BaFe2P3 (P-1)

The starting structure is that of BaPt2P3 (P21/c), with Pt replaced by Fe.

Method
VASP relaxed the atoms and the lattice in PBE, with PBE PAW potentials (P, Fe_pv, Ba_sv_GW), a 520 eV cutoff, Gaussian smearing of 0.1 eV and 4×5×3 k-points along the computed cell's own vectors. The spins are collinear and spin–orbit coupling is left out, so no moment has an orbital part. An atom's moment is the part within a sphere round it, so the atoms' moments needn't add up to the cell's. In a test, such moments on V to Ni lay typically 0.2 to 0.4 μB from measured ordered moments. In a test, a search of spin orders like the one below ended with antiparallel spins for three in four known antiferromagnets, and with parallel ones for seven in eight ferromagnets.

Computing times, on virtual CPUs of a shared Intel Xeon server
Method | k-points | Work | Runs | Total CPU time
PBE (VASP) | 4×5×3 | 1 cell of 24 atoms, relaxed | 11 | 67 h
A total includes any relaxation, mostly from another method's geometry, and further runs for band edges, spin states, other properties or references, whose cells and meshes can differ.

A machine-learned potential finds that the relaxed structure, once disturbed, distorts and gains about 91 meV per atom or more. The relaxed crystal lies within 0.1 Å of the higher symmetry P21/c. In a test of crystals so near a higher symmetry, about one in twenty had stopped over 1 meV per atom short of its minimum. The PBE formation energy is against the pure elements, each relaxed by the same method, and has no fitted corrections. In a test on known compounds, such values lay typically 0.05 eV per atom from measured enthalpies, and over 0.18 in one case of ten. It doesn't show whether the crystal is stable against other compounds.

Structure
The crystal is triclinic, P-1 (No. 2), with a = 5.405 Å, b = 8.600 Å, c = 11.028 Å, α = 111.0°, β = 90.1°, γ = 90.1°. These and the sites are of the conventional cell, and the computed one has 24 atoms.

Element | Site | Position | Spin moment in PBE (μB)
P | 2i | 0.9002, 0.2713, 0.0508 | 0.00
P | 2i | 0.5968, 0.2724, 0.5539 | 0.00
P | 2i | 0.3847, 0.0924, 0.0713 | 0.00
P | 2i | 0.1203, 0.0923, 0.5692 | 0.01
P | 2i | 0.2844, 0.4618, 0.6653 | 0.01
P | 2i | 0.2195, 0.4590, 0.1624 | 0.00
Fe | 1a | 0, 0, 0 | 1.73
Fe | 1h | 1/2, 1/2, 1/2 | 2.01
Fe | 1c | 0, 1/2, 0 | 1.99
Fe | 1f | 1/2, 0, 1/2 | −1.72
Fe | 2i | 0.0596, 0.6676, 0.3288 | 1.37
Fe | 2i | 0.5611, 0.3327, 0.1664 | 0.10
Ba | 2i | 0.5594, 0.7651, 0.1570 | 0.00
Ba | 2i | 0.0576, 0.2346, 0.3423 | −0.01

Results
Net spin moment of the 24-atom cell: PBE gives 7.19 μB
Formation energy: PBE gives −0.424 eV/atom
Volume: PBE gives 19.94 Å³ per atom

In PBE the state given has antiparallel spins that don't cancel, and no gap or one of under 0.1 eV. Its spins started with sizes of 3 μB on Fe. The crystal was first relaxed from a start with parallel spins, and two other patterns of signs were then tried at that geometry. The lower lay 13 meV per atom of Fe below the first state, so it was relaxed in its turn and is the one given. The first had parallel spins, with a net moment of 10.52 μB for this cell. An order that wasn't tried may lie lower. The relaxation kept the symmetry of the atoms and their starting spins. Any distortions of under 0.02 Å were then averaged out. The crystal started in the space group P21/c and ended in P-1. That change may belong to this one state at 0 K, and need not be seen in a sample.